Zn3Sb6SeS2 (Cm)

Zn3Sb6SeS2 was derived from ZnSb2Te (R3m) by replacing Te by Se, then replacing 66.7% of the Se by S in an ordered pattern.

How was it computed?
We optimised the atoms and lattice with plane-wave r2SCAN+D3(BJ) in our DFT code, keeping the symmetry. For comparison we relaxed it with the hybrid HSE06+D3(BJ) (our DFT code) and rVV10 (our DFT code).

Computing times, on virtual CPUs of a shared AMD EPYC server
Method | k-points | One run
r2SCAN+D3(BJ) (our DFT code) | 5×5×4 | 2.7 min on 1 CPU
rVV10 (our DFT code) | 5×5×4 | 2.2 min on 1 CPU
GLLB-SC (GPAW) | 5×5×4 | not given
B3LYP (VASP) | 3×3×2 | not given
HSE06+D3(BJ) (our DFT code) | 3×3×2 | 82 s on 2 CPUs
One run is the wall time to compute the 12-atom cell from scratch, at fixed geometry with those k-points, plus any analysis of its bands, orbitals and charges, which differs between methods. Semilocal runs correct the energies, forces and stresses of HSE06+D3(BJ) (our DFT code) for a coarse k-mesh, and a single run's time leaves them out.

Spin-orbit coupling is left out of the properties listed below, though the crystal holds Sb. The formation energy's elemental references include the S8 molecule. HSE06+D3(BJ) (our DFT code): In tests on layered crystals, this functional made a layer's own lattice about 1% too small, and put the layers about 3% too close. The HSE06+D3(BJ) k-mesh is coarse, which can put its gap about 0.05 eV off.

Where are the atoms?
data_Zn3Sb6SeS2
_symmetry_space_group_name_H-M 'Cm'
_symmetry_Int_Tables_number 8
_cell_length_a 6.922
_cell_length_b 11.99
_cell_length_c 8.354
_cell_angle_alpha 90
_cell_angle_beta 106.01
_cell_angle_gamma 90
loop_
_atom_site_label
_atom_site_fract_x
_atom_site_fract_y
_atom_site_fract_z
Zn1 0.1534 0.172 0.9775
Zn2 0.6707 0 0.9771
Sb1 0.2764 0.1668 0.3326
Sb2 0.7797 0 0.3323
Sb3 0.5123 0 0.5339
Sb4 0.0115 0.1671 0.5365
S1 0.3072 0.3332 0.9219
Se1 0.3037 0 0.9099

What does the calculation predict?
Property | r2SCAN+D3(BJ) | HSE06+D3(BJ) | rVV10
Band gap (eV) | 0.55 | 0.62 | 0.18
Formation energy (eV/atom) | −0.326 | −0.302 | −0.276
Volume per atom (Å³) | 27.77 | 26.37 | 29.06
Bulk modulus (GPa) | n/a | n/a | 33
Harmonic-mean electron mass (m_e) | 0.257 | 0.231 | n/a

In r2SCAN+D3(BJ) the valence edge is mainly Sb p and S p. The hybrid B3LYP in the program VASP disagrees on the band gap, giving 1.27 eV.

What is known of its stability?
At 0 K, r2SCAN+D3(BJ) finds no imaginary vibration at the zone centre.